Computed properties of Na2LiCa6N3S3 (C2/m)

Na2LiCa6N3S3 was modelled from LiCa2NSe (P4/mmm) by replacing 66.7% of the Li by Na in an ordered pattern, then replacing Se by S.

Method
The geometry is from r2SCAN (VASP, 520 eV cutoff) under symmetry constraints. Single-point runs followed with the hybrid HSE06 (VASP). Values from PBEsol (Quantum ESPRESSO) follow a separate relaxation.

Computing times, on virtual CPUs of a shared Intel Xeon server
Method | k-points | One run
r2SCAN (VASP) | 5×5×3 | not given
PBEsol (Quantum ESPRESSO) | 5×5×3 | 2.5 min on 6 CPUs
HSE06 (VASP) | 3×3×2 | not given
One run is the wall time to compute the 15-atom cell from scratch, at fixed geometry with those k-points, plus any analysis of its bands, orbitals and charges, which differs between methods.

The formation energy's elemental references include the S8 molecule.

Structure
The crystal is monoclinic (C2/m). Its primitive cell in extended XYZ format, in Å:
15
Lattice="0.45 -3.3447 5.4039 0.45 3.3447 5.4039 -7.9516 0 -0.009" pbc="T T T"
Na 0.469 0 10.427
Na -1.919 0 3.981
Li -4.701 0 7.199
N -1.175 0 1.8
N -3.602 0 5.593
N -5.8 0 8.805
Ca -7.078 -1.694 7.74
Ca -2.324 1.694 6.658
Ca -4.926 -1.672 4.497
Ca -7.078 1.694 7.74
Ca -2.324 -1.694 6.658
Ca -4.926 1.672 4.497
S -5.151 0 1.795
S -7.387 0 5.334
S -2.015 0 9.064

Properties
Property | Method and value
Band gap (eV) | r2SCAN gives 1.34, HSE06 gives 2.05, PBEsol gives 0.95
Formation energy (eV/atom) | r2SCAN gives −1.297, PBEsol gives −1.163
Volume per atom (Å³) | r2SCAN gives 19.16, PBEsol gives 18.78
Harmonic-mean electron mass (m_e) | r2SCAN gives 0.486, PBEsol gives 0.426

In r2SCAN the gap is direct; the valence edge is mainly N p; the conduction edge is mainly Ca d. LMBJ in the program VASP has no result, as it failed a test of convergence.

Stability
At 0 K, the machine-learned potential PET-OMat-S finds it unstable, with imaginary vibration at the zone centre (down to 54i cm⁻¹).